Crystal record: AuCu4In3 (P-6m2)

AuCu4In3 was built from AuAg4In3 (P-6m2; itself made from Ag by substitution) by replacing Ag by Cu.

The geometry is from PBEsol (420 eV cutoff) under symmetry constraints. Values from the machine-learned potential PET-OMat-S and r2SCAN follow a separate relaxation.

Computing times, on virtual CPUs of a shared Intel Xeon (Granite Rapids) server
Method | k-points | One run
PBEsol | 13×13×2 | 1.9 min on 1 CPU
r2SCAN | 13×13×2 | 81 s on 1 CPU
PET-OMat-S | n/a | under 1 s on 1 CPU
One run is the wall time to compute the 8-atom cell from scratch, at fixed geometry with those k-points, plus any analysis of its bands, orbitals and charges, which differs between methods.

A machine-learned potential finds that this structure, once disturbed, distorts and gains at least 156 meV per atom. The density of states is a broadened average over interpolated bands, and can be 20% or more from the value at the Fermi level itself.

The crystal is hexagonal (P-6m2). Its primitive cell in extended XYZ format, in Å:
8
Lattice="3.0156 0 0 -1.5078 2.6116 0 0 0 17.3895" pbc="T T T"
Cu 0 0 10.662
Cu 0 1.741 12.373
Cu 0 0 6.728
Cu 0 1.741 5.016
In 0 0 14.492
In 1.508 0.871 0
In 0 0 2.897
Au 1.508 0.871 8.695

Formation energy (eV/atom): PBEsol gives 0.195, PET-OMat-S gives 0.170, r2SCAN gives 0.189
Volume per atom (Å³): PBEsol gives 17.12, PET-OMat-S gives 18.22, r2SCAN gives 17.57
Density of states at E_F (states/eV per atom): PBEsol gives 0.32, r2SCAN gives 0.31

It has no band gap in PBEsol.

At 0 K, PBEsol finds a vibration that is very soft or unstable. In PBEsol it is unstable against its elements.